Relaxed structures: MgZn4S4Se

In MgZn4S4Se, every Mg atom was replaced by Be or Ca. Each began in the structure of MgZn4S4Se, and the atoms and the lattice relaxed within its symmetry.

MgZn4S4Se (R3m), relaxed in vdW-DF-cx (SIESTA):
{"group": "R3m", "cell": {"a": 3.911, "c": 48.178}, "sites": [["Mg", "3a", 0, 0, 0.4656], ["S", "3a", 0, 0, 0.0494], ["S", "3a", 0, 0, 0.3187], ["S", "3a", 0, 0, 0.5171], ["S", "3a", 0, 0, 0.7804], ["Se", "3a", 0, 0, 0.9174], ["Zn", "3a", 0, 0, 0.0006], ["Zn", "3a", 0, 0, 0.27], ["Zn", "3a", 0, 0, 0.7314], ["Zn", "3a", 0, 0, 0.866]]}

BeZn4S4Se (R3m), relaxed in PBEsol (our DFT code):
{"group": "R3m", "cell": {"a": 3.753, "c": 46.324}, "sites": [["Be", "3a", 0, 0, 0.534], ["S", "3a", 0, 0, 0.2138], ["S", "3a", 0, 0, 0.4888], ["S", "3a", 0, 0, 0.6818], ["S", "3a", 0, 0, 0.9479], ["Se", "3a", 0, 0, 0.0859], ["Zn", "3a", 0, 0, 0.1381], ["Zn", "3a", 0, 0, 0.2639], ["Zn", "3a", 0, 0, 0.7314], ["Zn", "3a", 0, 0, 0.9978]]}

CaZn4S4Se (R3m), relaxed in PBEsol (our DFT code):
{"group": "R3m", "cell": {"a": 3.906, "c": 49.237}, "sites": [["Ca", "3a", 0, 0, 0.5333], ["S", "3a", 0, 0, 0.2255], ["S", "3a", 0, 0, 0.4777], ["S", "3a", 0, 0, 0.6818], ["S", "3a", 0, 0, 0.9535], ["Se", "3a", 0, 0, 0.08], ["Zn", "3a", 0, 0, 0.0007], ["Zn", "3a", 0, 0, 0.1294], ["Zn", "3a", 0, 0, 0.2725], ["Zn", "3a", 0, 0, 0.7289]]}

CaZn4S4Se (R3m), relaxed in vdW-DF-cx (SIESTA):
{"group": "R3m", "cell": {"a": 3.955, "c": 49.805}, "sites": [["Ca", "3a", 0, 0, 0.5335], ["S", "3a", 0, 0, 0.2251], ["S", "3a", 0, 0, 0.4783], ["S", "3a", 0, 0, 0.6816], ["S", "3a", 0, 0, 0.9534], ["Se", "3a", 0, 0, 0.0801], ["Zn", "3a", 0, 0, 0.0006], ["Zn", "3a", 0, 0, 0.1296], ["Zn", "3a", 0, 0, 0.2725], ["Zn", "3a", 0, 0, 0.7287]]}
